Relaxed structures: Ir2B3

One point defect at a time was put into Ir2B3: B vacancy (6-fold site); He interstitial; O interstitial. The perfect cell has 70 atoms. Its lattice was held, and the atoms relaxed.

A neutral B vacancy (6-fold site) in Ir2B3 (P63/mmc), 70-atom cell, relaxed in r2SCAN:
{"group": "P-6", "cell": {"a": 8.233, "c": 12.107}, "sites": [["B", "1d", "1/3", "2/3", 0.5], ["B", "2g", 0, 0, 0.2113], ["B", "2h", "1/3", "2/3", 0.2888], ["B", "3j", 0.1424, 0.7184, 0], ["B", "3j", 0.4234, 0.1397, 0], ["B", "3k", 0.048, 0.2387, 0.5], ["B", "3k", 0.4759, 0.3803, 0.5], ["B", "6l", 0.0474, 0.2363, 0.2898], ["B", "6l", 0.1432, 0.716, 0.2098], ["B", "6l", 0.4268, 0.1411, 0.2102], ["B", "6l", 0.4762, 0.3807, 0.2889], ["Ir", "2g", 0, 0, 0.3902], ["Ir", "2h", "1/3", "2/3", 0.1106], ["Ir", "6l", 0.047, 0.2351, 0.1136], ["Ir", "6l", 0.1426, 0.7139, 0.3887], ["Ir", "6l", 0.4287, 0.1426, 0.3888], ["Ir", "6l", 0.476, 0.3804, 0.1109]]}

A neutral B vacancy (6-fold site) in Ir2B3 (P63/mmc), 70-atom cell, relaxed in PBEsol:
{"group": "P-6", "cell": {"a": 8.187, "c": 12.099}, "sites": [["B", "1d", "1/3", "2/3", 0.5], ["B", "2g", 0, 0, 0.2125], ["B", "2h", "1/3", "2/3", 0.2885], ["B", "3j", 0.1425, 0.7186, 0], ["B", "3j", 0.423, 0.1395, 0], ["B", "3k", 0.0481, 0.2388, 0.5], ["B", "3k", 0.476, 0.3802, 0.5], ["B", "6l", 0.0475, 0.2363, 0.2893], ["B", "6l", 0.1432, 0.7162, 0.21], ["B", "6l", 0.4265, 0.1409, 0.2103], ["B", "6l", 0.4762, 0.3807, 0.2885], ["Ir", "2g", 0, 0, 0.3906], ["Ir", "2h", "1/3", "2/3", 0.1103], ["Ir", "6l", 0.0468, 0.2336, 0.1129], ["Ir", "6l", 0.1426, 0.7139, 0.3889], ["Ir", "6l", 0.4287, 0.1426, 0.389], ["Ir", "6l", 0.4761, 0.3806, 0.1106]]}

A neutral He interstitial in Ir2B3 (P63/mmc), 70-atom cell, relaxed in r2SCAN (doubtful: the cell, or its vacuum, may be too small for this result):
71
Lattice="-1.556 8.0851 0 -6.2239 -5.3901 0 0 0 12.1066" pbc="T T T"
B -1.614 -0.959 0.273
B -3.155 1.609 0.275
B -1.627 4.525 0.305
B -4.531 4.521 0.378
B -4.768 -0.98 0.536
B -6.224 1.982 0.509
B -6.12 -3.535 0.769
Ir -3.065 3.291 1.367
Ir -1.565 6.391 1.421
Ir -1.639 0.76 1.566
Ir -4.701 0.87 1.608
Ir -3.126 -1.715 1.67
Ir -6.497 -1.595 1.83
Ir -5.865 3.769 1.853
He -2.998 5.098 2.494
B -6.196 -3.592 2.619
B -6.224 1.908 2.807
B -4.747 -0.902 2.91
B -3.12 1.632 2.9
B -1.523 -0.841 3.178
B -1.412 4.409 3.667
B -4.756 4.556 3.673
Ir -3.125 3.326 4.216
Ir -1.409 6.426 4.245
Ir -4.743 0.881 4.331
Ir -1.453 0.99 4.294
Ir -3.193 -1.595 4.423
Ir -6.367 3.545 4.529
Ir -6.034 -1.942 4.556
B -1.569 4.481 5.422
B -1.488 -0.88 5.48
B -3.114 1.659 5.524
B -4.611 4.506 5.461
B -4.685 -0.838 5.747
B -6.205 1.814 5.689
B -6.239 -3.634 5.8
B -3.043 3.545 6.314
B -1.639 0.842 6.432
B -1.567 6.26 6.381
B -4.695 0.998 6.468
B -3.177 -1.777 6.644
B -6.162 -1.873 6.769
B -6.303 3.586 6.756
Ir -1.458 -0.92 7.636
Ir -3.129 1.854 7.613
Ir -4.489 4.38 7.62
Ir -1.651 4.535 7.602
Ir -4.673 -0.632 7.824
Ir -6.324 1.633 7.783
Ir -6.5 -3.77 7.893
B -3.184 -1.87 8.623
B -6.189 -1.839 8.662
B -6.222 3.624 8.666
B -3.125 3.654 9.316
B -4.889 0.831 9.536
B -1.56 6.273 9.457
B -1.465 0.815 9.571
Ir -1.878 -1.093 10.286
Ir -3.181 1.764 10.291
Ir -1.337 4.3 10.302
Ir -4.836 4.541 10.34
Ir -4.752 -1.075 10.487
Ir -6.259 2.119 10.47
Ir -6.142 -3.547 10.621
B -3.129 3.672 11.34
B -1.625 6.243 11.32
B -1.587 0.766 11.459
B -4.792 0.857 11.499
B -3.225 -1.865 11.711
B -6.249 -1.828 11.838
B -6.186 3.732 11.861

A neutral He interstitial in Ir2B3 (P63/mmc), 70-atom cell, relaxed in PBEsol (doubtful: the cell, or its vacuum, may be too small for this result):
71
Lattice="-1.5472 8.0395 0 -6.1888 -5.3597 0 0 0 12.0987" pbc="T T T"
B -1.602 -0.953 0.305
B -3.142 1.61 0.297
B -4.504 4.502 0.411
B -1.646 4.529 0.358
B -4.762 -0.95 0.498
B -6.158 1.971 0.457
B -6.093 -3.504 0.736
Ir -1.514 6.394 1.445
Ir -3.06 3.264 1.454
Ir -1.622 0.778 1.568
Ir -4.689 0.865 1.617
Ir -3.149 -1.702 1.669
Ir -6.452 -1.582 1.801
Ir -5.87 3.718 1.823
He -2.972 5.1 2.489
B -6.16 -3.557 2.641
B -3.11 1.589 2.941
B -6.178 1.892 2.894
B -4.732 -0.891 2.958
B -1.52 -0.836 3.063
B -1.426 4.385 3.633
B -4.703 4.522 3.61
Ir -3.107 3.295 4.248
Ir -4.731 0.875 4.325
Ir -1.459 0.944 4.297
Ir -1.459 6.388 4.266
Ir -3.139 -1.59 4.409
Ir -6.011 -1.948 4.51
Ir -6.325 3.531 4.493
B -1.55 4.441 5.416
B -4.586 4.477 5.436
B -1.494 -0.879 5.538
B -3.103 1.627 5.543
B -4.66 -0.854 5.712
B -6.187 1.803 5.671
B -6.21 -3.624 5.777
B -3.014 3.492 6.336
B -1.631 0.821 6.437
B -1.552 6.221 6.401
B -4.68 0.971 6.456
B -3.151 -1.764 6.629
B -6.125 -1.878 6.721
B -6.267 3.574 6.72
Ir -4.471 4.357 7.606
Ir -1.613 4.49 7.616
Ir -1.449 -0.919 7.672
Ir -3.123 1.792 7.65
Ir -4.671 -0.661 7.8
Ir -6.27 1.65 7.772
Ir -6.458 -3.734 7.872
B -3.17 -1.857 8.664
B -6.185 3.627 8.697
B -6.154 -1.841 8.752
B -3.085 3.563 9.117
B -1.518 6.283 9.431
B -4.819 0.847 9.45
B -1.488 0.803 9.518
Ir -1.821 -1.103 10.307
Ir -3.156 1.793 10.311
Ir -1.452 4.32 10.32
Ir -4.715 4.492 10.333
Ir -6.188 2.118 10.435
Ir -4.727 -1.057 10.454
Ir -6.114 -3.511 10.575
B -1.573 0.773 11.45
B -1.571 6.264 11.356
B -4.754 0.859 11.496
B -3.118 3.605 11.476
B -3.211 -1.851 11.695
B -6.249 -1.79 11.791
B -6.142 3.736 11.813

A neutral O interstitial in Ir2B3 (P63/mmc), 70-atom cell, relaxed in r2SCAN (doubtful: the cell, or its vacuum, may be too small for this result):
71
Lattice="-1.556 8.0851 0 -6.2239 -5.3901 0 0 0 12.1066" pbc="T T T"
B -4.56 4.515 0.297
B -4.628 -0.912 0.367
B -1.608 -0.888 0.438
B -3.168 1.806 0.437
B -1.564 4.471 0.437
B -6.254 -3.672 0.586
B -6.287 1.804 0.661
Ir -3.145 -1.828 1.561
Ir -6.179 -1.739 1.568
Ir -6.007 3.73 1.612
Ir -4.622 0.805 1.745
Ir -3.123 3.552 1.715
Ir -1.742 0.863 1.764
Ir -1.727 6.2 1.75
B -6.205 -3.666 2.574
B -6.301 1.846 2.554
B -4.66 -0.962 3.025
B -1.645 -0.894 3.016
B -1.443 4.473 2.965
B -3.163 1.852 3.141
B -4.627 4.255 3.466
Ir -6.175 -1.974 4.291
Ir -3.126 -1.827 4.282
Ir -6.381 3.471 4.326
Ir -5.381 0.654 4.422
O -3.543 1.327 4.446
Ir -2.792 3.774 4.437
Ir -1.337 0.867 4.454
Ir -1.759 6.338 4.489
B -4.663 4.366 5.414
B -4.71 -0.993 5.567
B -2.863 1.988 5.574
B -6.179 -3.638 5.714
B -1.692 -0.872 5.689
B -1.392 4.588 5.718
B -6.469 1.828 5.76
B -6.129 -1.879 6.433
B -3.224 -1.842 6.395
B -6.213 3.621 6.437
B -5.047 0.785 6.545
B -1.512 0.927 6.71
B -3.008 3.648 6.655
B -1.671 6.341 6.771
Ir -3.354 1.698 7.6
Ir -4.744 4.527 7.617
Ir -4.674 -0.96 7.725
Ir -6.051 -3.494 7.812
Ir -1.876 -0.969 7.771
Ir -1.238 4.433 7.791
Ir -6.271 2.024 7.859
B -3.024 3.591 8.553
B -1.579 0.974 8.657
B -1.685 6.319 8.733
B -4.805 0.921 8.961
B -6.173 -1.827 9.513
B -3.149 -1.843 9.471
B -6.221 3.676 9.522
Ir -4.39 4.338 10.303
Ir -1.452 -0.847 10.429
Ir -4.652 -0.661 10.403
Ir -3.1 1.781 10.395
Ir -1.612 4.631 10.436
Ir -6.41 -3.71 10.497
Ir -6.243 1.743 10.555
B -3.105 -1.847 11.422
B -6.195 -1.798 11.463
B -6.158 3.686 11.502
B -1.648 0.854 11.746
B -4.66 1.006 11.739
B -2.992 3.545 11.683
B -1.579 6.325 11.733

A neutral O interstitial in Ir2B3 (P63/mmc), 70-atom cell, relaxed in PBEsol (doubtful: the cell, or its vacuum, may be too small for this result):
71
Lattice="-1.5472 8.0395 0 -6.1888 -5.3597 0 0 0 12.0987" pbc="T T T"
B -4.538 4.483 0.323
B -4.619 -0.921 0.391
B -1.625 -0.878 0.45
B -3.171 1.799 0.437
B -1.549 4.43 0.424
B -6.219 -3.658 0.559
B -6.254 1.787 0.643
Ir -6.161 -1.757 1.591
Ir -3.133 -1.833 1.611
Ir -5.992 3.693 1.621
Ir -4.609 0.797 1.738
Ir -3.093 3.545 1.726
Ir -1.723 6.161 1.693
Ir -1.731 0.88 1.753
B -6.17 -3.657 2.641
B -6.295 1.821 2.597
B -4.627 -0.977 3.03
B -1.647 -0.876 2.995
B -1.416 4.486 3.005
B -3.137 1.85 3.123
B -4.581 4.268 3.346
Ir -6.134 -1.962 4.31
Ir -3.09 -1.835 4.317
Ir -6.3 3.494 4.326
Ir -5.329 0.631 4.399
Ir -1.314 0.879 4.434
O -3.539 1.344 4.435
Ir -2.797 3.767 4.438
Ir -1.721 6.33 4.4
B -4.613 4.35 5.465
B -4.657 -0.99 5.585
B -2.832 1.977 5.571
B -6.129 -3.611 5.715
B -1.659 -0.859 5.656
B -6.41 1.839 5.708
B -1.341 4.584 5.657
B -3.161 -1.829 6.437
B -6.099 -1.853 6.466
B -5.01 0.774 6.514
B -6.162 3.596 6.456
B -1.649 6.307 6.61
B -1.513 0.932 6.687
B -2.982 3.631 6.651
Ir -3.352 1.689 7.593
Ir -4.628 -0.949 7.744
Ir -4.7 4.488 7.661
Ir -6.024 -3.497 7.811
Ir -1.742 -0.966 7.765
Ir -6.292 1.941 7.828
Ir -1.262 4.504 7.753
B -2.977 3.557 8.601
B -1.601 0.98 8.68
B -4.781 0.927 8.982
B -1.634 6.291 8.996
B -6.116 -1.84 9.437
B -3.167 -1.843 9.355
B -6.18 3.659 9.474
Ir -4.382 4.347 10.323
Ir -1.528 -0.849 10.42
Ir -4.631 -0.678 10.41
Ir -3.106 1.786 10.373
Ir -1.596 4.534 10.4
Ir -6.39 -3.704 10.473
Ir -6.237 1.739 10.519
B -6.158 -1.818 11.477
B -3.127 -1.84 11.479
B -6.139 3.661 11.504
B -1.665 0.854 11.731
B -4.659 0.996 11.728
B -2.993 3.518 11.686
B -1.607 6.26 11.682
